Magnetic moments of EuAg5In (Pnma)

The starting structure is Crystallography Open Database 4002711.

VASP relaxed the atoms and the lattice in PBE+U, with PBE PAW potentials (Ag, In_d, Eu), a 520 eV cutoff, Gaussian smearing of 0.1 eV, U = 6 eV on Eu f and 3×5×2 k-points along the computed cell's own vectors. The spins are collinear and spin–orbit coupling is left out, so no moment has an orbital part. An atom's moment is the part within a sphere round it, so the atoms' moments needn't add up to the cell's. In a test, a search of spin orders like the one below ended with antiparallel spins for three in four known antiferromagnets, and with parallel ones for seven in eight ferromagnets.

Computing times, on virtual CPUs of a shared Intel Xeon server
Method | k-points | Work | Runs | Total CPU time
PBE+U (VASP) | 3×5×2 | 1 cell of 28 atoms, relaxed | 7 | 47 h
A total includes any relaxation, mostly from another method's geometry, and further runs for band edges, spin states, other properties or references, whose cells and meshes can differ.

The PBE+U formation energy is against the pure elements, each relaxed by the same method, and has no fitted corrections. In a test on known compounds, such values lay typically 0.05 eV per atom from measured enthalpies, and over 0.18 in one case of ten. It doesn't show whether the crystal is stable against other compounds.

The crystal is orthorhombic (Pnma). Its 28-atom cell in extended XYZ format, in Å:
28
Lattice="9.1764 0 0 0 5.796 0 0 0 11.4905" pbc="T T T"
Ag 5.489 1.449 5.518
Ag 8.276 4.347 11.263
Ag 0.9 1.449 0.228
Ag 3.688 4.347 5.973
Ag 1.669 1.449 2.994
Ag 2.92 4.347 8.739
Ag 6.257 1.449 2.752
Ag 7.508 4.347 8.497
Ag 5.187 0.041 7.957
Ag 8.578 5.755 2.212
Ag 0.599 2.857 9.279
Ag 3.99 2.939 3.534
Ag 3.99 5.755 3.534
Ag 0.599 0.041 9.279
Ag 8.578 2.939 2.212
Ag 5.187 2.857 7.957
Ag 8.52 1.449 4.703
Ag 5.244 4.347 10.448
Ag 3.932 1.449 1.043
Ag 0.656 4.347 6.788
In 7.839 1.449 7.435
In 5.925 4.347 1.69
In 3.251 1.449 9.801
In 1.337 4.347 4.056
Eu 2.217 1.449 6.424
Eu 2.371 4.347 0.679
Eu 6.806 1.449 10.812
Eu 6.959 4.347 5.067

Spin moments in μB, in the same order of atoms:
PBE+U: 0.00 0.00 0.00 0.00 0.00 0.00 0.00 0.00 0.00 0.00 0.00 0.00 0.00 0.00 0.00 0.00 0.00 0.00 0.00 0.00 0.00 0.00 0.00 0.00 6.74 −6.74 6.74 −6.74

Net spin moment of the 28-atom cell: PBE+U gives 0.00 μB
Formation energy: PBE+U gives −0.203 eV/atom
Volume: PBE+U gives 21.83 Å³ per atom

In PBE+U the state given has antiparallel spins that cancel, and no gap or one of under 0.1 eV. Its spins started with sizes of 7 μB on Eu. The crystal was first relaxed from a start with parallel spins, and two other patterns of signs were then tried at that geometry. The lower lay 2 meV per atom of Eu below the first state, so it was relaxed in its turn and is the one given. The first had parallel spins, with a net moment of 28.35 μB for this cell. So small a difference leaves the true order open. The relaxation kept the symmetry of the atoms and their starting spins. Any distortions of under 0.02 Å were then averaged out.

The measured lattice constant a is 9.12 Å at 296 K (Bigun et al., 2017), while PBE+U gives 9.176 Å. The measured lattice constant b is 5.6453 Å at 296 K (Bigun et al., 2017), while PBE+U gives 5.796 Å. The measured lattice constant c is 11.437 Å at 296 K (Bigun et al., 2017), while PBE+U gives 11.490 Å.